Tetragonal RuCuAg from first principles

RuCuAg was modelled from RuCuAl (I4mm; itself made from RuAl2 by substitution) by replacing Al by Ag.

How was it computed?
The geometry is from PBEsol (VASP, 500 eV cutoff) under symmetry constraints. Values from the machine-learned potential PET-OMAD-S follow a separate relaxation.

Computing times, on virtual CPUs of a shared server
Method | k-points | One run
PBEsol (VASP) | 12×12×12 | 49 s on 1 CPU
r2SCAN (VASP) | 12×12×12 | 7.2 min on 1 CPU
PET-OMAD-S | n/a | under 1 s on 1 CPU
One run is the wall time to compute the 3-atom cell from scratch, at fixed geometry with those k-points, plus any analysis of its bands, orbitals and charges, which differs between methods.

The cell's proportions changed by 58% as it relaxed. The density of states is a broadened average over interpolated bands, and can be 20% or more from the value at the Fermi level itself. The Fermi velocity is from interpolated bands, which at times puts it 10 to 20% too low. The k-mesh alone can make changes of about 3% in the density of states, so its trend here is hardly resolved.

Where are the atoms?
Tetragonal, I4mm (No. 107), with a = 2.622 Å, c = 12.046 Å
Ag 2a (0, 0, 0.3286)
Cu 2a (0, 0, 0.6619)
Ru 2a (0, 0, 0.0095)

What does the calculation predict?
Property | PBEsol | PET-OMAD-S
Formation energy (eV/atom) | 0.387 | 0.382
Volume per atom (Å³) | 13.80 | 13.79
Bulk modulus (GPa) | n/a | 180
Density of states at E_F (states/eV per atom) | 0.93 | n/a
Mean Fermi velocity (10⁵ m/s) | 3.7 | n/a

It has no band gap in PBEsol, and the states at the Fermi level are mainly Ru d.

What is known of its stability?
At 0 K, PET-OMAD-S finds a vibration that is very soft or unstable. In PBEsol it is unstable against its elements.